Relaxed structures: Si8Ge3C3Sn2

A uniaxial stress strained Si8Ge3C3Sn2 along [0001]. Positive strain is tensile. Indices refer to the conventional cell of the ordered crystal (P3m1). The atoms and the rest of the lattice relaxed, so that the only stress is the imposed one.

Si8Ge3C3Sn2 (P3m1), -1% uniaxial strain along [0001], relaxed in PBE:
{"group": "P3m1", "cell": {"a": 3.731, "c": 24.877}, "sites": [["C", "1a", 0, 0, 0.1964], ["C", "1a", 0, 0, 0.4551], ["C", "1b", "1/3", "2/3", 0.9282], ["Ge", "1a", 0, 0, 0.6959], ["Ge", "1a", 0, 0, 0.9521], ["Ge", "1b", "1/3", "2/3", 0.4325], ["Si", "1a", 0, 0, 0.0491], ["Si", "1a", 0, 0, 0.5314], ["Si", "1b", "1/3", "2/3", 0.3355], ["Si", "1b", "1/3", "2/3", 0.8525], ["Si", "1c", "2/3", "1/3", 0.0819], ["Si", "1c", "2/3", "1/3", 0.1771], ["Si", "1c", "2/3", "1/3", 0.5657], ["Si", "1c", "2/3", "1/3", 0.6602], ["Sn", "1a", 0, 0, 0.2855], ["Sn", "1a", 0, 0, 0.801]]}

Si8Ge3C3Sn2 (P3m1), +1% uniaxial strain along [0001], relaxed in PBE:
{"group": "P3m1", "cell": {"a": 3.711, "c": 25.379}, "sites": [["C", "1a", 0, 0, 0.1968], ["C", "1a", 0, 0, 0.4556], ["C", "1b", "1/3", "2/3", 0.9276], ["Ge", "1a", 0, 0, 0.6958], ["Ge", "1a", 0, 0, 0.9522], ["Ge", "1b", "1/3", "2/3", 0.4327], ["Si", "1a", 0, 0, 0.0487], ["Si", "1a", 0, 0, 0.531], ["Si", "1b", "1/3", "2/3", 0.3362], ["Si", "1b", "1/3", "2/3", 0.8532], ["Si", "1c", "2/3", "1/3", 0.0825], ["Si", "1c", "2/3", "1/3", 0.1769], ["Si", "1c", "2/3", "1/3", 0.5658], ["Si", "1c", "2/3", "1/3", 0.6594], ["Sn", "1a", 0, 0, 0.285], ["Sn", "1a", 0, 0, 0.8005]]}

Si8Ge3C3Sn2 (P3m1), +2% uniaxial strain along [0001], relaxed in PBE:
{"group": "P3m1", "cell": {"a": 3.697, "c": 25.631}, "sites": [["C", "1a", 0, 0, 0.1969], ["C", "1a", 0, 0, 0.4558], ["C", "1b", "1/3", "2/3", 0.9276], ["Ge", "1a", 0, 0, 0.6955], ["Ge", "1a", 0, 0, 0.9525], ["Ge", "1b", "1/3", "2/3", 0.4328], ["Si", "1a", 0, 0, 0.0487], ["Si", "1a", 0, 0, 0.5307], ["Si", "1b", "1/3", "2/3", 0.3366], ["Si", "1b", "1/3", "2/3", 0.8538], ["Si", "1c", "2/3", "1/3", 0.0829], ["Si", "1c", "2/3", "1/3", 0.1767], ["Si", "1c", "2/3", "1/3", 0.5658], ["Si", "1c", "2/3", "1/3", 0.6588], ["Sn", "1a", 0, 0, 0.2846], ["Sn", "1a", 0, 0, 0.8002]]}

Si8Ge3C3Sn2 (P3m1), +2% uniaxial strain along [0001], other dimensions held, relaxed in PBE:
{"group": "P3m1", "cell": {"a": 3.722, "c": 25.631}, "sites": [["C", "1a", 0, 0, 0.1971], ["C", "1a", 0, 0, 0.4559], ["C", "1b", "1/3", "2/3", 0.9273], ["Ge", "1a", 0, 0, 0.6955], ["Ge", "1a", 0, 0, 0.9523], ["Ge", "1b", "1/3", "2/3", 0.4327], ["Si", "1a", 0, 0, 0.0488], ["Si", "1a", 0, 0, 0.5309], ["Si", "1b", "1/3", "2/3", 0.3363], ["Si", "1b", "1/3", "2/3", 0.8534], ["Si", "1c", "2/3", "1/3", 0.0826], ["Si", "1c", "2/3", "1/3", 0.1768], ["Si", "1c", "2/3", "1/3", 0.5657], ["Si", "1c", "2/3", "1/3", 0.6591], ["Sn", "1a", 0, 0, 0.285], ["Sn", "1a", 0, 0, 0.8005]]}
